Relaxed structures: W5Mo

Films of W5Mo were cut with (110) or (101) faces. Each has the bulk's composition, and bare surfaces. Indices refer to the conventional cell of the ordered crystal (P4/mmm). On the cubic axes of the simpler crystal in which Mo and W aren't told apart, (110) is of the type {110} and (101) is of the type {310}. The in-plane lattice was held at the bulk's, and all atoms relaxed.

The (101) surface of W5Mo (P4/mmm), 12.0 Å film, relaxed in r2SCAN:
24
Lattice="10.0204 0 0 0 3.1628 0 0 0 23.9673" pbc="T T F"
W 5.95 0 6.689
W 0.932 1.581 6.677
W 9.057 0 7.486
Mo 4.063 1.581 7.468
W 2.006 0 8.46
W 7.017 1.581 8.474
W 4.984 0 9.488
W 10.007 1.581 9.496
W 7.996 0 10.484
Mo 2.984 1.581 10.475
W 0.994 0 11.485
W 5.995 1.581 11.48
W 4.001 0 12.482
W 9.02 1.581 12.487
W 7.019 0 13.483
Mo 2.011 1.581 13.492
W 0.01 0 14.479
W 5.009 1.581 14.471
W 2.988 0 15.507
W 7.999 1.581 15.493
W 5.958 0 16.481
Mo 0.932 1.581 16.499
W 9.066 0 17.278
W 4.063 1.581 17.291

The (101) surface of W5Mo (P4/mmm), 12.0 Å film, relaxed in PBEsol:
24
Lattice="9.9688 0 0 0 3.1478 0 0 0 23.9673" pbc="T T F"
W 5.924 0 6.714
W 0.942 1.574 6.704
W 9.005 0 7.504
Mo 4.033 1.574 7.489
W 2.004 0 8.483
W 6.985 1.574 8.493
W 4.958 0 9.498
W 9.956 1.574 9.505
W 7.954 0 10.491
Mo 2.967 1.574 10.483
W 0.991 0 11.489
W 5.963 1.574 11.484
W 3.979 0 12.478
W 8.975 1.574 12.483
W 6.984 0 13.477
Mo 2.002 1.574 13.485
W 0.011 0 14.469
W 4.982 1.574 14.462
W 2.965 0 15.484
W 7.953 1.574 15.474
W 5.933 0 16.464
Mo 0.936 1.574 16.478
W 9.014 0 17.253
W 4.027 1.574 17.263

The (101) surface of W5Mo (P4/mmm), 12.0 Å film, relaxed in r2SCAN+SOC:
24
Lattice="10.0181 0 0 0 3.165 0 0 0 23.9673" pbc="T T F"
W 5.951 0 6.686
W 0.936 1.583 6.67
W 9.053 0 7.485
Mo 4.059 1.583 7.465
W 2.008 0 8.46
W 7.016 1.583 8.475
W 4.984 0 9.486
W 10.007 1.583 9.494
W 7.998 0 10.486
Mo 2.986 1.583 10.477
W 0.996 0 11.487
W 5.994 1.583 11.48
W 3.998 0 12.48
W 9.017 1.583 12.487
W 7.014 0 13.481
Mo 2.008 1.583 13.491
W 0.009 0 14.481
W 5.005 1.583 14.474
W 2.986 0 15.507
W 7.996 1.583 15.492
W 5.959 0 16.482
Mo 0.935 1.583 16.502
W 9.061 0 17.281
W 4.058 1.583 17.297
